Relaxed structures: AlGaAs2

Films of AlGaAs2 with (010) faces were cut to different thicknesses. Each has the bulk's composition, and bare surfaces. Indices refer to the conventional cell of the ordered crystal (Cm). On the hexagonal axes of the simpler crystal in which Al and Ga aren't told apart, (010) is of the type {11-20}. The in-plane lattice was held at the bulk's, and all atoms relaxed.

AlGaAs2 (Cm), relaxed in LDA (GPAW):
{"group": "Cm", "cell": {"a": 6.881, "b": 11.914, "c": 6.542, "beta": 90.0}, "sites": [["Al", "2a", 0.3329, 0, 0.4997], ["Al", "4b", 0.1667, 0.1666, 0.0006], ["As", "2a", 0.1662, 0.5, 0.6255], ["As", "2a", 0.3335, 0, 0.1262], ["As", "4b", 0.1666, 0.1666, 0.6266], ["As", "4b", 0.3335, 0.3332, 0.1255], ["Ga", "2a", 0.1671, 0.5, 0.9998], ["Ga", "4b", 0.3333, 0.3334, 0.4996]]}

The (010) surface of AlGaAs2 (Cm), 6.0 Å film, relaxed in LDA (GPAW):
12
Lattice="6.5422 0 0 -0.0001 6.8811 0 0 0 16.9736" pbc="T T F"
As 2.421 2.148 6.285
As 5.693 4.738 6.286
Al 0.15 2.641 6.898
Ga 3.427 4.235 6.891
As 5.608 1.12 8.487
Al 3.109 1.26 8.487
Ga 6.4 5.617 8.487
As 2.349 5.764 8.487
Al 0.15 2.641 10.076
Ga 3.427 4.235 10.083
As 2.421 2.148 10.688
As 5.693 4.738 10.687

The (010) surface of AlGaAs2 (Cm), 11.9 Å film, relaxed in LDA (GPAW):
24
Lattice="6.5422 0 0 -0.0001 6.8811 0 0 0 22.9306" pbc="T T F"
As 2.461 2.181 6.287
As 5.729 4.706 6.297
Al 0.225 2.666 6.993
Ga 3.491 4.218 6.985
Al 3.2 1.198 8.393
Ga 6.479 5.684 8.406
As 5.66 1.121 8.485
As 2.398 5.763 8.493
As 2.39 2.292 10.436
As 5.669 4.583 10.446
Al 6.477 2.277 10.493
Ga 3.215 4.598 10.5
Ga 3.215 1.158 12.431
Al 6.477 5.718 12.437
As 5.669 1.142 12.484
As 2.39 5.732 12.494
As 2.398 2.323 14.438
As 5.66 4.561 14.446
Ga 6.479 2.244 14.524
Al 3.2 4.638 14.537
Ga 3.491 0.778 15.945
Al 0.225 6.106 15.937
As 5.729 1.265 16.633
As 2.461 5.621 16.644

The (010) surface of AlGaAs2 (Cm), 17.9 Å film, relaxed in LDA (GPAW):
36
Lattice="6.5422 0 0 -0.0001 6.8811 0 0 0 28.8875" pbc="T T F"
As 2.478 2.178 6.289
As 5.746 4.709 6.3
Al 0.242 2.667 6.991
Ga 3.509 4.217 6.981
Al 3.215 1.2 8.4
Ga 6.494 5.683 8.413
As 5.676 1.122 8.481
As 2.414 5.764 8.485
As 2.41 2.288 10.449
Al 6.496 2.284 10.483
Ga 3.236 4.592 10.484
As 5.69 4.588 10.458
Ga 3.235 1.154 12.448
As 5.683 1.139 12.466
As 2.407 5.739 12.467
Al 6.501 5.727 12.451
As 2.417 2.295 14.444
Ga 6.511 2.293 14.444
Al 3.243 4.586 14.444
As 5.685 4.585 14.444
As 5.683 1.139 16.422
Ga 3.235 1.154 16.439
As 2.407 5.739 16.42
Al 6.501 5.727 16.437
As 2.41 2.288 18.439
Al 6.496 2.284 18.404
Ga 3.236 4.592 18.403
As 5.69 4.588 18.429
As 5.676 1.122 20.406
As 2.414 5.764 20.402
Al 3.215 1.2 20.488
Ga 6.494 5.683 20.474
Al 0.242 2.667 21.897
Ga 3.509 4.217 21.907
As 2.478 2.178 22.598
As 5.746 4.709 22.587
